Relaxed structures: Ga8Se7S

One point defect at a time was put into Ga8Se7S: Se vacancy (site 3 of 7); Se vacancy (site 7 of 7); H interstitial. The perfect cell has 48 atoms. Its lattice was held, and the atoms relaxed.

A neutral Se vacancy (site 3 of 7) in Ga8Se7S (P3m1), 48-atom cell, relaxed in PBE+D3(BJ) (GPAW):
{"group": "P31m", "cell": {"a": 6.513, "c": 31.621}, "sites": [["Ga", "3c", 0, 0.279, 0.2944], ["Ga", "3c", 0, 0.3148, 0.2159], ["Ga", "3c", 0, 0.3333, 0.7071], ["Ga", "3c", 0, 0.3333, 0.7849], ["Ga", "3c", 0, 0.666, 0.5379], ["Ga", "3c", 0, 0.666, 0.4602], ["Ga", "3c", 0, 0.667, 0.9611], ["Ga", "3c", 0, 0.6672, 0.0387], ["S", "1a", 0, 0, 0.6747], ["S", "2b", "1/3", "2/3", 0.6746], ["Se", "1a", 0, 0, 0.1717], ["Se", "1a", 0, 0, 0.8226], ["Se", "2b", "1/3", "2/3", 0.1814], ["Se", "2b", "1/3", "2/3", 0.3267], ["Se", "2b", "1/3", "2/3", 0.8226], ["Se", "3c", 0, 0.3318, 0.4224], ["Se", "3c", 0, 0.3329, 0.5756], ["Se", "3c", 0, 0.3335, 0.9232], ["Se", "3c", 0, 0.3342, 0.0765]]}

A neutral Se vacancy (site 7 of 7) in Ga8Se7S (P3m1), 48-atom cell, relaxed in PBE+D3(BJ) (GPAW):
{"group": "P31m", "cell": {"a": 6.513, "c": 31.621}, "sites": [["Ga", "3c", 0, 0.2817, 0.7904], ["Ga", "3c", 0, 0.3192, 0.7118], ["Ga", "3c", 0, 0.3333, 0.2109], ["Ga", "3c", 0, 0.3333, 0.2885], ["Ga", "3c", 0, 0.666, 0.0346], ["Ga", "3c", 0, 0.666, 0.957], ["Ga", "3c", 0, 0.6669, 0.4645], ["Ga", "3c", 0, 0.6671, 0.5421], ["S", "1a", 0, 0, 0.6741], ["S", "2b", "1/3", "2/3", 0.6823], ["Se", "1a", 0, 0, 0.173], ["Se", "1a", 0, 0, 0.3262], ["Se", "2b", "1/3", "2/3", 0.173], ["Se", "2b", "1/3", "2/3", 0.3262], ["Se", "2b", "1/3", "2/3", 0.8232], ["Se", "3c", 0, 0.3318, 0.9192], ["Se", "3c", 0, 0.3329, 0.0724], ["Se", "3c", 0, 0.3335, 0.4267], ["Se", "3c", 0, 0.3341, 0.5798]]}

A neutral H interstitial in Ga8Se7S (P3m1), 48-atom cell, spin-polarized, relaxed in PBE+D3(BJ) (GPAW):
{"group": "P31m", "cell": {"a": 6.513, "c": 31.621}, "sites": [["Ga", "1a", 0, 0, 0.0366], ["Ga", "1a", 0, 0, 0.4471], ["Ga", "1a", 0, 0, 0.5561], ["Ga", "1a", 0, 0, 0.9593], ["Ga", "2b", "1/3", "2/3", 0.0366], ["Ga", "2b", "1/3", "2/3", 0.4624], ["Ga", "2b", "1/3", "2/3", 0.5409], ["Ga", "2b", "1/3", "2/3", 0.9593], ["Ga", "3c", 0, 0.6662, 0.2088], ["Ga", "3c", 0, 0.6662, 0.7872], ["Ga", "3c", 0, 0.6667, 0.7097], ["Ga", "3c", 0, 0.6668, 0.2862], ["H", "1a", 0, 0, 0.5016], ["S", "3c", 0, 0.3327, 0.6773], ["Se", "3c", 0, 0.333, 0.324], ["Se", "3c", 0, 0.333, 0.1712], ["Se", "3c", 0, 0.333, 0.8248], ["Se", "3c", 0, 0.6444, 0.4209], ["Se", "3c", 0, 0.6449, 0.5822], ["Se", "3c", 0, 0.6667, 0.9216], ["Se", "3c", 0, "2/3", 0.0743]]}
